Relaxed structures: Ca2Zn7Ga

One point defect at a time was put into Ca2Zn7Ga: Ca vacancy; Zn vacancy (site 1 of 5); Ga interstitial. The perfect cell has 30 atoms. Its lattice was held, and the atoms relaxed.

Ca2Zn7Ga (P-4m2), relaxed in PBEsol:
{"group": "P-4m2", "cell": {"a": 4.175, "c": 10.458}, "sites": [["Ca", "2g", 0, 0.5, 0.7506], ["Ga", "1d", 0, 0, 0.5], ["Zn", "1a", 0, 0, 0], ["Zn", "1b", 0.5, 0.5, 0], ["Zn", "1c", 0.5, 0.5, 0.5], ["Zn", "2g", 0, 0.5, 0.1319], ["Zn", "2g", 0, 0.5, 0.3639]]}

A neutral Ca vacancy in Ca2Zn7Ga (P-4m2), 30-atom cell, relaxed in r2SCAN:
29
Lattice="4.2199 4.2199 0 -8.4397 4.2199 0 0 0 10.4446" pbc="T T T"
Zn -4.22 4.22 0.018
Zn -2.11 6.33 0.019
Zn 2.11 4.22 1.247
Zn -6.313 4.203 1.428
Zn -2.127 4.237 1.428
Ca -4.232 2.117 2.639
Ca -4.208 6.323 2.639
Zn 2.11 4.22 3.677
Zn -2.068 4.182 3.862
Zn -6.372 4.257 3.862
Zn -2.076 2.041 5.214
Zn 2.076 2.179 5.214
Ga -4.22 4.22 5.238
Ga 0.067 4.189 5.201
Ga 4.153 4.251 5.201
Zn -2.11 6.33 5.242
Zn -4.236 6.35 6.621
Zn 0.016 6.31 6.621
Zn 0 2.11 6.657
Ca -6.326 4.215 7.806
Ca -2.113 4.225 7.806
Ca 2.11 4.22 7.886
Zn -4.246 2.141 9.071
Zn 0 2.11 9.107
Zn -4.194 6.299 9.071
Zn -2.117 2.184 10.439
Zn -8.365 4.208 10.431
Zn -0.074 4.231 10.431
Zn -6.323 6.256 10.439

A neutral Ca vacancy in Ca2Zn7Ga (P-4m2), 30-atom cell, relaxed in PBEsol:
29
Lattice="4.1747 4.1747 0 -8.3494 4.1747 0 0 0 10.4584" pbc="T T T"
Zn -4.175 4.175 0.016
Zn -2.087 6.262 0.012
Zn -6.276 4.188 1.4
Zn -2.073 4.162 1.4
Zn 2.087 4.175 1.373
Ca -4.19 2.098 2.625
Ca -4.16 6.251 2.625
Zn -2.055 4.149 3.815
Zn -6.295 4.2 3.815
Zn 2.087 4.175 3.77
Ga -0.022 0.026 5.218
Zn -2.066 2.069 5.234
Zn 2.066 2.105 5.234
Ga 0.022 4.148 5.218
Ga -4.175 4.175 5.226
Zn -2.087 6.262 5.228
Zn -4.175 6.271 6.641
Zn 0 6.253 6.641
Zn 0 2.087 6.677
Ca -6.261 4.171 7.837
Ca -2.089 4.178 7.837
Ca 2.087 4.175 7.852
Zn -4.196 2.113 9.066
Zn 0 2.087 9.101
Zn -4.154 6.236 9.066
Zn -0.012 4.187 10.449
Zn -4.162 8.337 10.449
Zn -2.096 2.099 10.452
Zn -6.253 6.251 10.452

A neutral Zn vacancy (site 1 of 5) in Ca2Zn7Ga (P-4m2), 30-atom cell, relaxed in r2SCAN:
{"group": "C222", "cell": {"a": 5.968, "b": 17.903, "c": 10.445}, "sites": [["Ca", "4k", 0.25, 0.25, 0.7376], ["Ca", "8l", 0.2438, 0.4151, 0.2418], ["Ga", "2d", 0, 0, 0.5], ["Ga", "4h", 0, 0.3447, 0.5], ["Zn", "2b", 0, 0.5, 0], ["Zn", "2c", 0, 0.5, 0.5], ["Zn", "4g", 0, 0.179, 0], ["Zn", "4g", 0, 0.3279, 0], ["Zn", "4h", 0, 0.1557, 0.5], ["Zn", "4k", 0.25, 0.25, 0.1474], ["Zn", "4k", 0.25, 0.25, 0.3837], ["Zn", "8l", 0.2232, 0.08, 0.8931], ["Zn", "8l", 0.2466, 0.0785, 0.6513]]}

A neutral Zn vacancy (site 1 of 5) in Ca2Zn7Ga (P-4m2), 30-atom cell, relaxed in PBEsol:
{"group": "C222", "cell": {"a": 5.904, "b": 17.712, "c": 10.458}, "sites": [["Ca", "4k", 0.25, 0.25, 0.7372], ["Ca", "8l", 0.2352, 0.413, 0.2458], ["Ga", "2d", 0, 0, 0.5], ["Ga", "4h", 0, 0.346, 0.5], ["Zn", "2b", 0, 0.5, 0], ["Zn", "2c", 0, 0.5, 0.5], ["Zn", "4g", 0, 0.1814, 0], ["Zn", "4g", 0, 0.334, 0], ["Zn", "4h", 0, 0.155, 0.5], ["Zn", "4k", 0.25, 0.25, 0.1471], ["Zn", "4k", 0.25, 0.25, 0.383], ["Zn", "8l", 0.1774, 0.0657, 0.9073], ["Zn", "8l", 0.2401, 0.0778, 0.6592]]}

A neutral Ga interstitial in Ca2Zn7Ga (P-4m2), 30-atom cell, relaxed in r2SCAN:
31
Lattice="4.2199 4.2199 0 -8.4397 4.2199 0 0 0 10.4446" pbc="T T T"
Zn -0.126 0.138 0.065
Zn -2.142 2.061 0.125
Zn 1.875 2.118 0.063
Zn -4.223 3.99 0.061
Zn -0.05 4.188 0.13
Zn -1.974 6.204 0.062
Zn -6.418 4.137 1.326
Zn -2.134 4.134 1.477
Zn 2.029 4.205 1.482
Ca -4.342 6.209 2.015
Ca -0.042 2.1 2.693
Ca -0.026 6.281 2.692
Zn -6.502 4.034 3.799
Zn 2.184 4.067 3.921
Zn -2.27 4.302 3.916
Zn -4.087 6.464 4.629
Zn -2.079 2.08 5.23
Ga -0.038 4.26 5.22
Ga -4.382 4.073 5.366
Zn -6.44 6.142 5.368
Ga -0.029 0.286 5.503
Zn -1.87 6.304 5.536
Zn -4.022 2.042 6.788
Zn -0.05 2.331 6.786
Ga -4.256 6.303 7.045
Ca -2.136 4.212 7.976
Ca 2.105 4.204 7.977
Ca -6.37 4.187 8.072
Zn -0.132 2.168 9.136
Zn 0.059 6.201 9.138
Zn -4.266 6.289 9.445

A neutral Ga interstitial in Ca2Zn7Ga (P-4m2), 30-atom cell, relaxed in PBEsol:
31
Lattice="4.1747 4.1747 0 -8.3494 4.1747 0 0 0 10.4584" pbc="T T T"
Zn -0.108 0.143 0.057
Zn -2.114 2.05 0.131
Zn 1.854 2.098 0.059
Zn -4.172 3.95 0.059
Zn -0.045 4.136 0.137
Zn -1.951 6.153 0.057
Zn -6.333 4.109 1.361
Zn -2.106 4.1 1.498
Zn 2.015 4.169 1.496
Ca -4.272 6.173 1.978
Ca -0.033 2.071 2.703
Ca -0.028 6.223 2.696
Zn -6.407 4.019 3.823
Zn 2.199 4.004 3.912
Zn -2.266 4.295 3.912
Zn -4.086 6.347 4.587
Zn -2.077 2.067 5.198
Ga -0.028 4.201 5.181
Ga -4.311 3.995 5.427
Zn -6.4 6.104 5.422
Ga -0.021 0.246 5.544
Zn -1.885 6.249 5.569
Zn -0.104 2.316 6.79
Zn 0.197 6.133 6.803
Ga -4.205 6.238 7.036
Ca 2.089 4.141 8
Ca -2.13 4.171 7.998
Ca -6.295 4.145 8.088
Zn -0.135 2.148 9.123
Zn 0.064 6.126 9.139
Zn -4.22 6.224 9.435
